Relaxed structures: ScInAlN3

A uniaxial stress strained ScInAlN3 along [1-100]. Positive strain is tensile. The atoms and the rest of the lattice relaxed, so that the only stress is the imposed one.

ScInAlN3 (P3m1), -1.5% uniaxial strain along [1-100], relaxed in LDA (VASP):
{"group": "Cm", "cell": {"a": 5.287, "b": 3.114, "c": 7.572, "beta": 90.26}, "sites": [["Al", "2a", 0.499, 0.5, 0.9957], ["In", "2a", 0.1653, 0.5, 0.3289], ["N", "2a", 0.0002, 0, 0.5108], ["N", "2a", 0.1694, 0.5, 0.8475], ["N", "2a", 0.3306, 0, 0.1395], ["Sc", "2a", 0.3356, 0, 0.6776]]}

ScInAlN3 (P3m1), -3% uniaxial strain along [1-100], relaxed in LDA (VASP):
{"group": "Cm", "cell": {"a": 5.207, "b": 3.129, "c": 7.594, "beta": 90.41}, "sites": [["Al", "2a", 0.4984, 0.5, 0.9957], ["In", "2a", 0.1639, 0.5, 0.3287], ["N", "2a", 0.0002, 0, 0.5108], ["N", "2a", 0.1718, 0.5, 0.8477], ["N", "2a", 0.3284, 0, 0.1394], ["Sc", "2a", 0.3374, 0, 0.6776]]}

ScInAlN3 (P3m1), -4.5% uniaxial strain along [1-100], relaxed in LDA (VASP):
{"group": "Cm", "cell": {"a": 5.126, "b": 3.145, "c": 7.617, "beta": 90.45}, "sites": [["Al", "2a", 0.4979, 0.5, 0.9958], ["In", "2a", 0.1626, 0.5, 0.3286], ["N", "2a", 0, 0, 0.5108], ["N", "2a", 0.1737, 0.5, 0.8479], ["N", "2a", 0.3267, 0, 0.1393], ["Sc", "2a", 0.339, 0, 0.6777]]}

ScInAlN3 (P3m1), -4.5% uniaxial strain along [1-100], other dimensions held, relaxed in LDA (VASP):
{"group": "Cm", "cell": {"a": 5.126, "b": 3.099, "c": 7.552, "beta": 90.0}, "sites": [["Al", "2a", 0.4984, 0.5, 0.0044], ["In", "2a", 0.1637, 0.5, 0.6717], ["N", "2a", 0.0005, 0, 0.4892], ["N", "2a", 0.1716, 0.5, 0.1516], ["N", "2a", 0.328, 0, 0.861], ["Sc", "2a", 0.3378, 0, 0.3222]]}
